Trigonal GdNdO2 from first principles

This crystal was modelled from GdLaO2 (R-3m) by replacing La by Nd.

How was it computed?
The geometry is from PBEsol (VASP, 520 eV cutoff) under symmetry constraints. Single-point runs followed with rMS-RPBEl (VASP). Values from the machine-learned potential SevenNet-0 follow a separate relaxation.

Computing times, on virtual CPUs of a shared Intel Xeon server
Method | k-points | One run
PBEsol (VASP) | 12×12×12 | 4.9 min on 16 CPUs
rMS-RPBEl (VASP) | 12×12×12 | 33 min on 4 CPUs
HSE06 (VASP) | 7×7×7 | 56 min on 16 CPUs
SevenNet-0 | n/a | under 1 s on 1 CPU
One run is the wall time to compute the 4-atom cell from scratch, at fixed geometry with those k-points, plus any analysis of its bands, orbitals and charges, which differs between methods.

PBEsol: Without U the 4f levels lie too near the Fermi level. rMS-RPBEl: Without U the 4f levels lie too near the Fermi level. The Fermi velocity is from interpolated bands, which at times puts it 10 to 20% too low. rMS-RPBEl is a regularised meta-GGA “made simple”, meant for molecules on metals. The density of states is a broadened average over interpolated bands, and can be 20% or more from the value at the Fermi level itself. The spins were started parallel, and another order may lie lower.

Where are the atoms?
The crystal is trigonal (R-3m). Its primitive cell in extended XYZ format, in Å:
4
Lattice="-1.7218 2.9823 0 1.7218 2.9823 0 1.7218 -0.9941 -5.6799" pbc="T T T"
O 0 1.988 -1.52
O 1.722 2.982 -4.16
Nd 0 0 0
Gd 1.722 0.994 -2.84

What is known of its stability?
At 0 K, SevenNet-0 finds no imaginary vibration in a supercell of 16 atoms.

What does the calculation predict?
Property | PBEsol | SevenNet-0 | rMS-RPBEl
Formation energy (eV/atom) | −3.030 | −2.821 | n/a
Spin moment per atom (μB) | 2.62 | n/a | 2.63
Volume per atom (Å³) | 14.58 | 15.66 | n/a
Bulk modulus (GPa) | n/a | 107 | n/a
Density of states at E_F (states/eV per atom) | 1.73 | n/a | 0.61
Mean Fermi velocity (10⁵ m/s) | 1.1 | n/a | 3.6

It has no band gap in PBEsol, and the states at the Fermi level are mainly Nd f.